Cubic Hg3PbF8 from first principles

Hg3PbF8 was derived from PbF2 (Fm-3m) by replacing 75% of the Pb by Hg in an ordered pattern.

How was it computed?
Structure relaxed by PBEsol in the program VASP. Relaxed separately: LDA (GPAW).

Computing times, on virtual CPUs of a shared Intel Xeon server
Method | k-points | One run
PBEsol (VASP) | 5×5×5 | not given
LDA (GPAW) | 5×5×5 | 82 s on 2 CPUs
One run is the wall time to compute the 12-atom cell from scratch, at fixed geometry with those k-points, plus any analysis of its bands, orbitals and charges, which differs between methods.

A machine-learned potential finds that this structure, once disturbed, distorts and gains at least 6 meV per atom. Spin-orbit coupling is left out of the properties listed below, though the crystal holds Hg and Pb.

Where are the atoms?
The crystal is cubic (Pm-3m). Its primitive cell in extended XYZ format, in Å:
12
Lattice="-5.6249 0 0 0 0 -5.6249 0 -5.6249 0" pbc="T T T"
F -1.38 -1.38 -1.432
F -1.38 -4.245 -4.193
F -4.245 -4.245 -1.432
F -4.245 -1.38 -4.193
F -4.245 -4.245 -4.193
F -4.245 -1.38 -1.432
F -1.38 -1.38 -4.193
F -1.38 -4.245 -1.432
Hg 0 0 0
Hg 0 -2.812 -2.812
Hg -2.812 0 -2.812
Pb -2.812 -2.812 0

What does the calculation predict?
Band gap (eV): PBEsol gives 1.64, LDA gives 1.73
Formation energy (eV/atom): PBEsol gives −1.661, LDA gives −1.862
Volume per atom (Å³): PBEsol gives 14.83, LDA gives 14.13
Mean static permittivity: PBEsol gives 13.4
Bulk modulus (GPa): PBEsol gives 96, LDA gives 113

In PBEsol the gap is indirect; the valence edge is mainly F p and Pb s; the conduction edge is mainly Hg s and F p.

What is known of its stability?
At 0 K, PBEsol finds no imaginary vibration at the zone centre, though PBEsol in the program Quantum ESPRESSO finds it unstable, with imaginary vibration at the zone centre (down to 27i cm⁻¹).